C12H14N2O2Te4 (P21/c)

C12H14N2O2Te4 was modelled from C12H14N2O2S4 (P21/c) by replacing S by Te.

How was it computed?
The geometry is from HSE06+D3 (VASP, 520 eV cutoff) under symmetry constraints. Values from r2SCAN+D3(BJ) (our DFT code) follow a separate relaxation.

Computing times, on virtual CPUs of a shared AMD EPYC server
Method | k-points | One run
HSE06+D3 (VASP) | 1×2×2 | not given
r2SCAN+D3(BJ) (our DFT code) | 2×3×3 | 2.2 min on 2 CPUs
SCAN (VASP) | 2×3×3 | not given
TM (VASP) | 2×3×3 | not given
DSH+SOC (our DFT code) | 1×2×2 | 3.9 min on 12 CPUs
One run is the wall time to compute the 68-atom cell from scratch, at fixed geometry with those k-points, plus any analysis of its bands, orbitals and charges, which differs between methods. One run of DSH+SOC (our DFT code) leaves out the run for its permittivity. Semilocal runs correct the energies, forces and stresses of HSE06+D3 (VASP) for a coarse k-mesh, and a single run's time leaves them out.

An atom moved by 1.3 Å as the cell relaxed, so its bonds may not be those that it was built with. A machine-learned potential finds that this structure, once disturbed, distorts and gains at least 8 meV per atom. Spin-orbit coupling is left out of the properties listed below, though the crystal holds Te. The formation energy's elemental references include diamond-cubic C. HSE06+D3 (VASP): In tests on layered crystals, this functional mostly had a layer's own lattice within 1%, but put the layers 2 to 3% too far apart. The HSE06+D3 k-mesh is coarse, which can put its gap about 0.1 eV off.

Where are the atoms?
Monoclinic, P21/c (No. 14), with a = 13.461 Å, b = 9.158 Å, c = 7.406 Å, β = 96.5°
H 4e (0.1821, 0.655, 0.132), 4e (0.7685, 0.255, 0.174), 4e (0.1570, 0.923, 0.025), 4e (0.1119, 0.472, 0.334), 4e (0.0513, 0.791, 0.390), 4e (0.0216, 0.138, 0.064), 4e (0.0025, 0.675, 0.211)
C 4e (0.4622, 0.493, 0.433), 4e (0.3170, 0.458, 0.159), 4e (0.6283, 0.080, 0.065), 4e (0.2090, 0.646, 0.276), 4e (0.8713, 0.083, 0.119), 4e (0.0351, 0.677, 0.353)
N 4e (0.7003, 0.057, 0.213)
O 4e (0.3605, 0.832, 0.057)
Te 4e (0.4570, 0.360, 0.211), 4e (0.2249, 0.099, 0.438)

What does the calculation predict?
Method | Band gap (eV) | Formation energy (eV/atom) | Volume per atom (Å³) | Harmonic-mean electron mass (m_e)
HSE06+D3 | 1.25 | n/a | 13.34 | n/a
r2SCAN+D3(BJ) | 0.63 | −0.070 | 12.81 | 2.451

In HSE06+D3 the conduction edge is mainly C p, Te p and O p. The hybrid DSH+SOC in our DFT code disagrees on the band gap, giving 1.95 eV. The machine-learned potential MACE-MPA-0+D3(BJ) has no result, as it relaxes the parent to another structure.

What is known of its stability?
At 0 K, rVV10 in our DFT code finds no imaginary vibration at the zone centre.